Crystal record: Ti3WAl4 (C2)

This crystal was derived from Ti3TaAl4 (C2; itself made from Ti by substitution) by replacing Ta by W.

How was it computed?
We optimised the atoms and lattice with plane-wave r2SCAN in our DFT code, keeping the symmetry. We then ran the hybrid HSE06 (our DFT code) on the result. For comparison we relaxed it with PBEsol (our DFT code).

Computing times, on virtual CPUs of a shared AMD EPYC server
Method | k-points | One run
r2SCAN (our DFT code) | 9×9×7 | 2.2 min on 1 CPU
PBEsol (our DFT code) | 9×9×7 | 98 s on 1 CPU
r2SCAN+SOC (VASP) | 9×9×7 | not given
HSE06 (our DFT code) | 7×7×6 | 98 s on 4 CPUs
One run is the wall time to compute the 8-atom cell from scratch, at fixed geometry with those k-points, plus any analysis of its bands, orbitals and charges, which differs between methods.

HSE06 tends to make a metal's bands too wide and its moments too large, so a GGA is often nearer to measurement. The density of states is a broadened average over interpolated bands, and can be 20% or more from the value at the Fermi level itself.

What does the calculation predict?
Method | Formation energy (eV/atom) | Volume per atom (Å³) | Bulk modulus (GPa) | Density of states at E_F (states/eV per atom)
r2SCAN | −0.274 | 15.75 | n/a | 0.76
HSE06 | n/a | n/a | n/a | 0.55
PBEsol | −0.243 | 15.55 | 138 | 0.83

It has no band gap in r2SCAN, and the states at the Fermi level are mainly Ti d. It has none in HSE06 either.

What is known of its stability?
At 0 K, the machine-learned potential MACE-MPA-0 finds no imaginary vibration in a supercell of 64 atoms.

Where are the atoms?
The crystal is monoclinic (C2). Its primitive cell in JSON:
{"lattice_angstrom": [[4.6498, -2.4861, 0.0694], [4.6498, 2.4861, 0.0694], [-1.6129, 0.0, 5.4255]], "species": ["Al", "Al", "Al", "Al", "Ti", "Ti", "Ti", "W"], "fractional": [[0.9583, 0.5278, 0.3735], [0.0325, 0.9857, 0.7322], [0.4722, 0.0417, 0.6265], [0.0143, 0.9675, 0.2678], [0.5879, 0.4121, 0.0], [0.9845, 0.5608, 0.8889], [0.4392, 0.0155, 0.1111], [0.5111, 0.4889, 0.5]]}